Relaxed structures: TiPdAu

Biaxial strain was applied to TiPdAu in the (110) plane. Positive strain is tensile. The atoms and the rest of the lattice relaxed, so that the only stress is the imposed one.

TiPdAu (I4mm), relaxed in LDA (Quantum ESPRESSO):
{"group": "I4mm", "cell": {"a": 3.303, "c": 8.368}, "sites": [["Au", "2a", 0, 0, 0.3313], ["Pd", "2a", 0, 0, 0.6541], ["Ti", "2a", 0, 0, 0.9991]]}

TiPdAu (I4mm), relaxed in MS0 (VASP):
{"group": "I4mm", "cell": {"a": 3.34, "c": 8.431}, "sites": [["Au", "2a", 0, 0, 0.3312], ["Pd", "2a", 0, 0, 0.6549], ["Ti", "2a", 0, 0, 0.9983]]}

TiPdAu (I4mm), relaxed in SCAN (VASP):
{"group": "I4mm", "cell": {"a": 3.338, "c": 8.439}, "sites": [["Au", "2a", 0, 0, 0.332], ["Pd", "2a", 0, 0, 0.6541], ["Ti", "2a", 0, 0, 0.9984]]}

TiPdAu (I4mm), relaxed in HSE06 (our DFT code):
{"group": "I4mm", "cell": {"a": 3.341, "c": 8.525}, "sites": [["Au", "2a", 0, 0, 0.3318], ["Pd", "2a", 0, 0, 0.6528], ["Ti", "2a", 0, 0, 0.9999]]}

TiPdAu (I4mm), relaxed in HSEsol (our DFT code):
{"group": "I4mm", "cell": {"a": 3.312, "c": 8.442}, "sites": [["Au", "2a", 0, 0, 0.3315], ["Pd", "2a", 0, 0, 0.6532], ["Ti", "2a", 0, 0, 0.9997]]}

TiPdAu (I4mm), relaxed in vdW-DF-cx (SIESTA):
{"group": "I4mm", "cell": {"a": 3.332, "c": 8.503}, "sites": [["Au", "2a", 0, 0, 0.3315], ["Pd", "2a", 0, 0, 0.6532], ["Ti", "2a", 0, 0, 0.9998]]}

TiPdAu (I4mm), -0.5% biaxial strain in the (110) plane, relaxed in r2SCAN (our DFT code):
{"group": "Fmm2", "cell": {"a": 4.72, "b": 4.759, "c": 8.469}, "sites": [["Au", "4a", 0, 0, 0.3315], ["Pd", "4a", 0, 0, 0.6539], ["Ti", "4a", 0, 0, 0.9991]]}

TiPdAu (I4mm), -0.5% biaxial strain in the (110) plane, relaxed in PBEsol (our DFT code):
{"group": "Fmm2", "cell": {"a": 4.689, "b": 4.727, "c": 8.402}, "sites": [["Au", "4a", 0, 0, 0.3312], ["Pd", "4a", 0, 0, 0.6544], ["Ti", "4a", 0, 0, 0.9989]]}

TiPdAu (I4mm), -0.5% biaxial strain in the (110) plane, relaxed in MS0 (VASP):
{"group": "Fmm2", "cell": {"a": 4.699, "b": 4.737, "c": 8.389}, "sites": [["Au", "4a", 0, 0, 0.3311], ["Pd", "4a", 0, 0, 0.6553], ["Ti", "4a", 0, 0, 0.9981]]}

TiPdAu (I4mm), -0.5% biaxial strain in the (110) plane, relaxed in SCAN (VASP):
{"group": "Fmm2", "cell": {"a": 4.697, "b": 4.736, "c": 8.397}, "sites": [["Au", "4a", 0, 0, 0.3318], ["Pd", "4a", 0, 0, 0.6544], ["Ti", "4a", 0, 0, 0.9983]]}

TiPdAu (I4mm), -0.5% biaxial strain in the (110) plane, relaxed in HSE06 (our DFT code):
{"group": "Fmm2", "cell": {"a": 4.701, "b": 4.741, "c": 8.483}, "sites": [["Au", "4a", 0, 0, 0.3316], ["Pd", "4a", 0, 0, 0.6532], ["Ti", "4a", 0, 0, 0.9997]]}

TiPdAu (I4mm), -0.5% biaxial strain in the (110) plane, relaxed in HSEsol (our DFT code):
{"group": "Fmm2", "cell": {"a": 4.661, "b": 4.7, "c": 8.4}, "sites": [["Au", "4a", 0, 0, 0.3314], ["Pd", "4a", 0, 0, 0.6537], ["Ti", "4a", 0, 0, 0.9995]]}

TiPdAu (I4mm), -1% biaxial strain in the (110) plane, relaxed in r2SCAN (our DFT code):
{"group": "Fmm2", "cell": {"a": 4.696, "b": 4.775, "c": 8.427}, "sites": [["Au", "4a", 0, 0, 0.3313], ["Pd", "4a", 0, 0, 0.6543], ["Ti", "4a", 0, 0, 0.9989]]}

TiPdAu (I4mm), -1% biaxial strain in the (110) plane, relaxed in PBEsol (our DFT code):
{"group": "Fmm2", "cell": {"a": 4.665, "b": 4.742, "c": 8.36}, "sites": [["Au", "4a", 0, 0, 0.3311], ["Pd", "4a", 0, 0, 0.6548], ["Ti", "4a", 0, 0, 0.9987]]}

TiPdAu (I4mm), -1% biaxial strain in the (110) plane, relaxed in MS0 (VASP):
{"group": "Fmm2", "cell": {"a": 4.676, "b": 4.752, "c": 8.347}, "sites": [["Au", "4a", 0, 0, 0.3309], ["Pd", "4a", 0, 0, 0.6557], ["Ti", "4a", 0, 0, 0.9978]]}

TiPdAu (I4mm), -1% biaxial strain in the (110) plane, relaxed in SCAN (VASP):
{"group": "Fmm2", "cell": {"a": 4.674, "b": 4.751, "c": 8.355}, "sites": [["Au", "4a", 0, 0, 0.3315], ["Pd", "4a", 0, 0, 0.6548], ["Ti", "4a", 0, 0, 0.9982]]}

TiPdAu (I4mm), -1% biaxial strain in the (110) plane, relaxed in HSE06 (our DFT code):
{"group": "Fmm2", "cell": {"a": 4.677, "b": 4.757, "c": 8.44}, "sites": [["Au", "4a", 0, 0, 0.3314], ["Pd", "4a", 0, 0, 0.6537], ["Ti", "4a", 0, 0, 0.9994]]}

TiPdAu (I4mm), -1% biaxial strain in the (110) plane, relaxed in HSEsol (our DFT code):
{"group": "Fmm2", "cell": {"a": 4.637, "b": 4.716, "c": 8.358}, "sites": [["Au", "4a", 0, 0, 0.3312], ["Pd", "4a", 0, 0, 0.6541], ["Ti", "4a", 0, 0, 0.9992]]}

TiPdAu (I4mm), -1.5% biaxial strain in the (110) plane, relaxed in r2SCAN (our DFT code):
{"group": "Fmm2", "cell": {"a": 4.672, "b": 4.791, "c": 8.384}, "sites": [["Au", "4a", 0, 0, 0.3311], ["Pd", "4a", 0, 0, 0.6547], ["Ti", "4a", 0, 0, 0.9986]]}

TiPdAu (I4mm), -1.5% biaxial strain in the (110) plane, relaxed in PBEsol (our DFT code):
{"group": "Fmm2", "cell": {"a": 4.642, "b": 4.757, "c": 8.317}, "sites": [["Au", "4a", 0, 0, 0.3309], ["Pd", "4a", 0, 0, 0.6551], ["Ti", "4a", 0, 0, 0.9984]]}

TiPdAu (I4mm), -1.5% biaxial strain in the (110) plane, relaxed in LDA (Quantum ESPRESSO):
{"group": "Fmm2", "cell": {"a": 4.601, "b": 4.718, "c": 8.242}, "sites": [["Au", "4a", 0, 0, 0.3309], ["Pd", "4a", 0, 0, 0.6552], ["Ti", "4a", 0, 0, 0.9984]]}

TiPdAu (I4mm), -1.5% biaxial strain in the (110) plane, relaxed in MS0 (VASP):
{"group": "Fmm2", "cell": {"a": 4.652, "b": 4.768, "c": 8.305}, "sites": [["Au", "4a", 0, 0, 0.3308], ["Pd", "4a", 0, 0, 0.6561], ["Ti", "4a", 0, 0, 0.9976]]}

TiPdAu (I4mm), -1.5% biaxial strain in the (110) plane, relaxed in SCAN (VASP):
{"group": "Fmm2", "cell": {"a": 4.65, "b": 4.767, "c": 8.312}, "sites": [["Au", "4a", 0, 0, 0.3313], ["Pd", "4a", 0, 0, 0.6551], ["Ti", "4a", 0, 0, 0.9981]]}

TiPdAu (I4mm), -1.5% biaxial strain in the (110) plane, relaxed in HSE06 (our DFT code):
{"group": "Fmm2", "cell": {"a": 4.654, "b": 4.773, "c": 8.397}, "sites": [["Au", "4a", 0, 0, 0.3313], ["Pd", "4a", 0, 0, 0.6541], ["Ti", "4a", 0, 0, 0.9991]]}

TiPdAu (I4mm), -1.5% biaxial strain in the (110) plane, relaxed in HSEsol (our DFT code):
{"group": "Fmm2", "cell": {"a": 4.614, "b": 4.732, "c": 8.316}, "sites": [["Au", "4a", 0, 0, 0.3311], ["Pd", "4a", 0, 0, 0.6545], ["Ti", "4a", 0, 0, 0.9989]]}

TiPdAu (I4mm), -1.5% biaxial strain in the (110) plane, relaxed in vdW-DF-cx (SIESTA):
{"group": "Fmm2", "cell": {"a": 4.641, "b": 4.756, "c": 8.375}, "sites": [["Au", "4a", 0, 0, 0.3311], ["Pd", "4a", 0, 0, 0.6544], ["Ti", "4a", 0, 0, 0.999]]}

TiPdAu (I4mm), -1.5% biaxial strain in the (110) plane, other dimensions held, relaxed in r2SCAN (our DFT code):
{"group": "Fmm2", "cell": {"a": 4.672, "b": 4.743, "c": 8.384}, "sites": [["Au", "4a", 0, 0, 0.3312], ["Pd", "4a", 0, 0, 0.6545], ["Ti", "4a", 0, 0, 0.9987]]}

TiPdAu (I4mm), -1.5% biaxial strain in the (110) plane, other dimensions held, relaxed in MS0 (VASP):
{"group": "Fmm2", "cell": {"a": 4.652, "b": 4.723, "c": 8.305}, "sites": [["Au", "4a", 0, 0, 0.3308], ["Pd", "4a", 0, 0, 0.6559], ["Ti", "4a", 0, 0, 0.9978]]}

TiPdAu (I4mm), -1.5% biaxial strain in the (110) plane, other dimensions held, relaxed in SCAN (VASP):
{"group": "Fmm2", "cell": {"a": 4.65, "b": 4.721, "c": 8.312}, "sites": [["Au", "4a", 0, 0, 0.3313], ["Pd", "4a", 0, 0, 0.6549], ["Ti", "4a", 0, 0, 0.9983]]}

TiPdAu (I4mm), -1.5% biaxial strain in the (110) plane, other dimensions held, relaxed in HSE06 (our DFT code):
{"group": "Fmm2", "cell": {"a": 4.654, "b": 4.725, "c": 8.397}, "sites": [["Au", "4a", 0, 0, 0.3314], ["Pd", "4a", 0, 0, 0.6539], ["Ti", "4a", 0, 0, 0.9992]]}
